Relaxed structures from a DFT study of interstitial Mg in Si3N4 (P31c)

They can include metastable forms and reference structures, such as a clean host or a free molecule. Learned potentials proposed many of the starting structures, and made any amorphous part.

A periodic cell (MgN48Si36, charge +1, net moment 1 μB), relaxed in DD-RSH-CAM:
85
Lattice="3.8763 -6.7139 5.6197 -7.7525 0 5.6197 -3.8763 -6.7139 -5.6197" pbc="T T T"
N -3.857 -6.721 -3.966
N -2.666 -8.87 -2.585
N -6.314 -6.694 -2.587
N -2.608 -4.613 -2.589
N -1.679 -11.127 -1.266
N -5.023 -9.348 -1.26
N -8.821 -6.5 -1.302
N -1.007 -6.395 -1.253
N -5.507 -4.417 -1.269
Si -3.553 -8.434 -1.157
N -3.847 -6.731 -1.16
Si -5.471 -6.167 -1.168
Si -2.551 -5.597 -1.156
N -1.14 -2.626 -1.244
Si -1.361 -10.005 0.012
Si -6.165 -9.607 0.021
Si -7.96 -7.276 0.012
Si -0.219 -7.267 0.022
Si -5.146 -3.282 0.005
Si -2.282 -2.892 0.035
N -2.621 -8.838 0.228
N -6.283 -6.803 0.209
N -2.686 -4.574 0.221
Mg -7.777 -4.294 0.367
N -1.144 -10.821 1.54
N -1.018 -7.028 1.546
N -5.03 -4.11 1.547
Si 0.327 -11.739 1.648
N -5.541 -9.053 1.562
Si -2.544 -7.851 1.649
N -8.766 -7.017 1.554
N -1.666 -2.323 1.556
Si -10.297 -7.849 1.658
Si -5.478 -7.323 1.651
N -3.857 -6.731 1.662
Si -3.546 -5.034 1.658
Si -1.611 -0.588 1.652
N -7.737 -4.47 2.505
N 0.013 -4.491 2.522
N -3.858 -11.216 2.561
Si -4.093 -12.91 2.825
Si -2.281 -10.561 2.824
Si -5.21 -10.181 2.824
Si -7.96 -6.19 2.844
Si -0.211 -6.171 2.823
Si 1.58 -3.841 2.823
Si -1.33 -3.454 2.832
Si -6.136 -3.823 2.861
Si -9.114 -3.433 2.87
N -6.488 -11.334 3.029
N -2.661 -8.873 3.033
N -6.309 -6.684 3.025
N 1.435 -6.7 3.03
N -2.607 -4.619 3.032
N -6.546 -2.155 3.036
Si -6.44 -12.334 4.438
N -5.012 -9.361 4.381
Si -3.537 -8.407 4.443
N -1.014 -6.428 4.353
N -5.55 -4.415 4.373
N -3.856 -6.723 4.469
Si -5.489 -6.151 4.464
Si 2.253 -6.144 4.46
Si -2.537 -5.596 4.463
Si -7.416 -1.705 4.473
N -7.777 -8.952 5.32
N 0.033 -8.945 5.329
N -3.861 -2.254 5.35
Si -6.231 -9.573 5.622
Si -0.197 -7.263 5.631
Si -5.206 -3.28 5.654
N -6.509 -11.291 5.838
N -6.31 -6.789 5.835
N 1.441 -6.751 5.846
N -2.669 -4.582 5.842
N -2.638 -8.904 5.855
N -6.482 -2.117 5.85
N -5.538 -9.061 7.157
N -1.015 -7.037 7.151
N -5.027 -4.121 7.17
Si -2.54 -7.852 7.276
Si -5.488 -7.306 7.273
N -3.859 -6.737 7.269
Si -3.551 -5.029 7.266
N -3.876 -6.726 10.086

A periodic cell (MgN48Si36), relaxed in DD-RSH-CAM:
85
Lattice="3.8763 -6.7139 5.6197 -7.7525 0 5.6197 -3.8763 -6.7139 -5.6197" pbc="T T T"
N -3.844 -6.753 -3.992
N -2.646 -8.882 -2.636
N -6.301 -6.715 -2.624
N -2.608 -4.654 -2.624
N -1.65 -11.188 -1.313
N -5.032 -9.418 -1.296
N -1.027 -6.457 -1.275
N -8.737 -6.395 -1.298
N -5.586 -4.429 -1.32
N -1.155 -2.644 -1.314
Si -3.524 -8.483 -1.176
N -3.861 -6.773 -1.185
Si -5.483 -6.17 -1.193
Si -2.556 -5.641 -1.189
Si -6.266 -9.638 -0.065
Si -1.347 -10.014 -0.025
Si -7.962 -7.283 -0.017
Si -0.224 -7.31 0.016
Si -5.234 -3.289 -0.047
Si -2.299 -2.913 -0.043
Mg -3.988 -11.028 0.112
N -2.775 -9.178 0.138
N -6.313 -6.791 0.177
N -2.703 -4.584 0.157
N -1.142 -10.856 1.507
N -5.583 -9.078 1.479
N -8.769 -7.048 1.506
N -5.065 -4.092 1.48
N -1.669 -2.337 1.485
Si 0.326 -11.771 1.62
Si -10.291 -7.876 1.609
Si -5.477 -7.328 1.606
N -0.928 -7.056 1.57
N -3.893 -6.68 1.621
Si -3.599 -4.984 1.591
Si -1.581 -0.617 1.627
N -3.872 -11.227 2.335
Si -2.445 -7.368 2.344
N -7.753 -4.522 2.498
N 0.036 -4.471 2.475
Si -4.067 -12.925 2.794
Si -2.289 -10.531 2.761
Si -5.248 -10.182 2.774
Si -7.971 -6.209 2.804
Si -0.112 -6.149 2.812
Si -6.186 -3.864 2.779
Si 1.622 -3.847 2.77
Si -9.095 -3.484 2.784
Si -1.356 -3.469 2.759
N -6.48 -11.376 2.968
N -6.33 -6.734 2.993
N 1.501 -6.717 2.99
N -2.677 -4.527 2.966
N -6.543 -2.182 3.001
N -2.73 -8.908 3.073
Si -2.499 -5.847 4.136
N -5.056 -9.437 4.33
N -5.575 -4.441 4.307
Si -6.414 -12.333 4.413
Si -5.528 -6.176 4.435
Si 2.319 -6.194 4.409
Si -7.423 -1.749 4.423
Si -3.624 -8.488 4.497
N -3.949 -6.791 4.53
N -0.738 -6.136 4.498
N -7.761 -8.985 5.302
N 0.003 -8.962 5.269
N -3.918 -2.253 5.259
Si -6.206 -9.652 5.609
Si -0.147 -7.295 5.633
Si -5.239 -3.317 5.58
N -6.564 -11.332 5.802
N -2.617 -8.848 5.828
N -6.338 -6.788 5.817
N 1.492 -6.769 5.825
N -2.587 -4.634 5.752
N -6.502 -2.154 5.808
N -5.552 -9.072 7.12
N -0.985 -7.077 7.149
N -4.998 -4.137 7.1
Si -2.537 -7.873 7.249
Si -5.471 -7.334 7.214
N -3.841 -6.755 7.244
Si -3.51 -5.061 7.164
N -3.821 -6.765 10.053

A periodic cell (MgN48Si36, charge +1, net moment 1 μB), relaxed in HSE06:
85
Lattice="3.8763 -6.7139 5.6197 -7.7525 0 5.6197 -3.8763 -6.7139 -5.6197" pbc="T T T"
N -3.857 -6.728 -3.952
N -2.65 -8.874 -2.581
N -6.309 -6.693 -2.585
N -2.612 -4.609 -2.58
N -1.622 -11.13 -1.276
N -8.757 -6.394 -1.258
N -1.019 -6.423 -1.268
N -1.149 -2.633 -1.259
N -5.016 -9.357 -1.242
Si -3.536 -8.41 -1.175
Si -5.488 -6.151 -1.151
Si -2.541 -5.593 -1.153
N -5.551 -4.415 -1.245
N -3.855 -6.725 -1.146
Si -1.269 -10.003 0.005
Si -6.233 -9.571 0
Si -7.975 -7.265 0.02
Si -0.196 -7.258 0.004
Si -5.2 -3.283 0.033
Si -2.292 -2.894 0.021
N -2.641 -8.912 0.239
N -6.314 -6.78 0.22
N -2.656 -4.586 0.231
Mg -3.902 -11.01 0.362
N -5.537 -9.056 1.533
N -8.772 -7.03 1.547
N -1.018 -7.042 1.525
N -1.15 -10.826 1.55
Si -3.55 -5.026 1.649
N -5.027 -4.119 1.552
N -1.667 -2.338 1.562
Si 0.335 -11.745 1.66
Si -10.298 -7.852 1.653
Si -2.542 -7.858 1.659
Si -5.486 -7.304 1.654
N -3.855 -6.736 1.654
Si -1.602 -0.609 1.656
N -3.863 -11.185 2.502
N -7.743 -4.49 2.512
N 0.017 -4.503 2.544
Si -4.081 -12.908 2.836
Si -7.964 -6.172 2.821
Si -0.214 -6.198 2.814
Si 1.596 -3.851 2.818
Si -6.173 -3.841 2.823
Si -1.335 -3.467 2.823
Si -9.084 -3.448 2.829
Si -2.258 -10.539 2.861
Si -5.241 -10.144 2.864
N -6.489 -11.323 3.039
N -2.66 -8.868 3.044
N -6.32 -6.711 3.032
N 1.437 -6.704 3.036
N -2.619 -4.616 3.038
N -6.533 -2.153 3.041
N -1.072 -6.506 4.303
N -5.016 -9.342 4.372
Si -2.562 -5.622 4.443
N -5.556 -4.417 4.353
Si -6.427 -12.314 4.467
Si -3.539 -8.42 4.477
N -3.877 -6.727 4.471
Si 2.278 -6.165 4.451
Si -5.503 -6.147 4.46
Si -7.429 -1.722 4.465
N 0.014 -8.955 5.342
N -7.721 -8.944 5.317
N -3.905 -2.237 5.306
Si -0.207 -7.261 5.625
Si -5.242 -3.292 5.627
Si -6.159 -9.606 5.652
N -6.55 -11.292 5.845
N 1.471 -6.796 5.834
N -2.624 -4.578 5.841
N -2.606 -8.837 5.855
N -6.312 -6.742 5.852
N -6.506 -2.131 5.856
N -5.544 -9.035 7.172
N -1.015 -7.021 7.169
N -5.017 -4.107 7.155
Si -2.547 -7.849 7.281
Si -5.487 -7.302 7.273
N -3.857 -6.718 7.276
Si -3.546 -5.022 7.269
N -3.85 -6.732 10.084

A periodic cell (MgN48Si36, charge +1, net moment 1 μB), relaxed in DD-RSH-CAM:
85
Lattice="3.8763 -6.7139 5.6197 -7.7525 0 5.6197 -3.8763 -6.7139 -5.6197" pbc="T T T"
N -3.858 -6.728 -3.957
N -2.66 -8.876 -2.588
N -6.306 -6.683 -2.591
N -2.604 -4.618 -2.586
N -1.624 -11.129 -1.275
N -8.756 -6.394 -1.259
N -1.018 -6.424 -1.266
N -1.15 -2.634 -1.258
N -5.016 -9.359 -1.24
Si -3.537 -8.41 -1.178
N -3.855 -6.726 -1.15
Si -5.487 -6.151 -1.154
Si -2.541 -5.595 -1.155
N -5.554 -4.415 -1.244
Si -1.27 -10.004 0.007
Si -6.234 -9.572 0.002
Si -7.974 -7.264 0.022
Si -0.194 -7.259 0.007
Si -5.201 -3.283 0.035
Si -2.293 -2.895 0.024
N -2.634 -8.904 0.234
N -6.311 -6.789 0.214
N -2.667 -4.585 0.225
Mg -3.902 -10.999 0.376
N -5.537 -9.057 1.534
N -8.771 -7.029 1.548
N -1.017 -7.042 1.527
N -1.149 -10.824 1.553
Si -3.551 -5.027 1.647
N -5.027 -4.118 1.553
N -1.669 -2.339 1.564
Si 0.335 -11.746 1.659
Si -10.299 -7.85 1.651
Si -2.542 -7.856 1.657
Si -5.484 -7.303 1.651
N -3.855 -6.736 1.65
Si -1.602 -0.609 1.653
N -3.863 -11.184 2.514
N -7.743 -4.49 2.53
N 0.017 -4.502 2.557
Si -4.08 -12.909 2.836
Si -7.963 -6.173 2.824
Si -0.212 -6.196 2.816
Si 1.595 -3.85 2.82
Si -6.173 -3.841 2.826
Si -1.334 -3.469 2.825
Si -9.084 -3.449 2.831
Si -2.259 -10.539 2.863
Si -5.243 -10.145 2.865
N -6.482 -11.332 3.034
N -2.67 -8.87 3.039
N -6.316 -6.701 3.026
N 1.441 -6.694 3.029
N -2.611 -4.625 3.032
N -6.544 -2.156 3.035
N -1.066 -6.501 4.306
N -5.016 -9.344 4.373
Si 2.277 -6.165 4.449
Si -2.561 -5.623 4.442
N -5.555 -4.416 4.355
Si -6.428 -12.316 4.465
Si -3.54 -8.42 4.475
N -3.876 -6.727 4.466
Si -5.5 -6.147 4.458
Si -7.43 -1.721 4.462
N -7.722 -8.945 5.334
N -3.905 -2.236 5.324
N 0.014 -8.956 5.358
Si -0.206 -7.264 5.627
Si -5.241 -3.29 5.63
Si -6.16 -9.607 5.653
N -6.56 -11.29 5.839
N -2.598 -8.829 5.849
N -6.308 -6.754 5.845
N 1.473 -6.807 5.828
N -2.636 -4.576 5.836
N -6.498 -2.121 5.849
N -5.544 -9.036 7.172
N -1.014 -7.023 7.169
N -5.018 -4.106 7.157
Si -2.548 -7.848 7.279
Si -5.485 -7.302 7.27
N -3.857 -6.719 7.273
Si -3.547 -5.023 7.268
N -3.852 -6.732 10.08

A periodic cell (MgN48Si36, charge +1, atomic moments summing to 0.4 μB), relaxed in r2SCAN:
85
Lattice="3.8763 -6.7139 5.6197 -7.7525 0 5.6197 -3.8763 -6.7139 -5.6197" pbc="T T T"
N -3.883 -6.701 -3.958
N -2.609 -8.845 -2.587
N -6.315 -6.693 -2.574
N -2.62 -4.588 -2.567
N -1.658 -11.08 -1.281
N -5.016 -9.321 -1.277
N -8.769 -6.375 -1.29
N -5.548 -4.394 -1.256
N -1.154 -2.596 -1.265
Si -3.543 -8.404 -1.161
N -3.856 -6.71 -1.153
N -1.013 -6.404 -1.25
Si -5.487 -6.128 -1.154
Si -2.545 -5.579 -1.146
Si -6.156 -9.576 0.006
Si -7.97 -7.217 0.004
Si -0.2 -7.231 0.029
Si -5.212 -3.264 0.02
Si -2.298 -2.877 0.006
Si -1.367 -9.998 0.058
N -2.618 -8.825 0.231
N -6.317 -6.719 0.231
N -2.656 -4.563 0.235
N -5.516 -9.007 1.54
N -8.845 -6.907 1.479
N -1.683 -2.3 1.538
N -1.137 -10.799 1.565
Si -10.321 -7.803 1.626
Si -5.467 -7.256 1.645
N -0.999 -7.045 1.557
N -5.022 -4.078 1.551
Si 0.337 -11.724 1.671
Si -2.548 -7.832 1.658
N -3.841 -6.698 1.651
Si -3.553 -4.994 1.658
Si -1.628 -0.569 1.653
N -3.843 -11.196 2.495
N -7.741 -4.489 2.532
N -0.028 -4.478 2.487
Si -4.071 -12.883 2.809
Si -2.28 -10.533 2.842
Si -5.146 -10.142 2.808
Si -7.951 -6.204 2.819
Si -0.217 -6.167 2.827
Si 1.516 -3.853 2.804
Si -6.171 -3.831 2.83
Si -9.079 -3.446 2.84
Si -1.369 -3.423 2.814
N -2.67 -8.849 3.041
N 1.442 -6.651 3.033
N -6.257 -6.619 3.026
N -2.633 -4.58 3.049
N -6.536 -2.135 3.039
N -6.533 -11.211 3.056
Mg -7.79 -9.156 3.184
N -5.031 -9.314 4.352
N -1.013 -6.39 4.356
N -5.542 -4.373 4.377
Si -6.419 -12.282 4.469
Si -3.544 -8.394 4.472
N -3.849 -6.697 4.482
Si -5.469 -6.1 4.469
Si 2.267 -6.122 4.466
Si -2.541 -5.573 4.465
Si -7.43 -1.689 4.457
N -7.737 -8.959 5.297
N 0.009 -8.937 5.312
N -3.86 -2.203 5.355
Si -0.209 -7.253 5.627
Si -5.214 -3.24 5.63
Si -6.131 -9.608 5.67
N -6.304 -6.733 5.847
N 1.432 -6.711 5.846
N -6.506 -2.104 5.848
N -6.538 -11.275 5.855
N -2.62 -8.822 5.851
N -2.646 -4.553 5.852
N -5.551 -9.017 7.184
N -1.019 -7.001 7.156
N -5.003 -4.051 7.195
Si -2.539 -7.838 7.278
Si -5.486 -7.281 7.281
N -3.854 -6.703 7.286
Si -3.534 -5.018 7.256
N -3.855 -6.691 10.082
